Orthorhombic Ru2GeSi from first principles

This crystal was derived from Ni2GeSi (Pmn21; itself made from NiGe by substitution) by replacing Ni by Ru.

How was it computed?
PBEsol: plane-wave DFT (VASP), gave the structure
PET-OMat-S: machine-learned potential, relaxed for itself

Computing times, on virtual CPUs of a shared server
Method | k-points | One run
PBEsol (VASP) | 11×7×7 | 2 min on 2 CPUs
MS2 (VASP) | 11×7×7 | 6.2 min on 2 CPUs
PET-OMat-S | n/a | under 1 s on 1 CPU
One run is the wall time to compute the 8-atom cell from scratch, at fixed geometry with those k-points, plus any analysis of its bands, orbitals and charges, which differs between methods.

The cell's proportions changed by 28% as it relaxed. The density of states is a broadened average over interpolated bands, and can be 20% or more from the value at the Fermi level itself.

Where are the atoms?
data_Ru2GeSi
_symmetry_space_group_name_H-M 'Pmn21'
_symmetry_Int_Tables_number 31
_cell_length_a 2.974
_cell_length_b 5.862
_cell_length_c 6.37
_cell_angle_alpha 90
_cell_angle_beta 90
_cell_angle_gamma 90
loop_
_atom_site_label
_atom_site_fract_x
_atom_site_fract_y
_atom_site_fract_z
Si1 0 0.9369 0.4463
Ru1 0 0.7685 0.8054
Ru2 0 0.2519 0.6957
Ge1 0 0.4377 0.0526

What does the calculation predict?
Property | Method and value
Formation energy (eV/atom) | PBEsol gives −0.422, PET-OMat-S gives −0.378
Volume per atom (Å³) | PBEsol gives 13.88, PET-OMat-S gives 14.32
Bulk modulus (GPa) | PET-OMat-S gives 195
Density of states at E_F (states/eV per atom) | PBEsol gives 0.70

It has no band gap in PBEsol, and the states at the Fermi level are mainly Ru d.

What is known of its stability?
At 0 K, PET-OMat-S finds no imaginary vibration in a supercell of 16 atoms.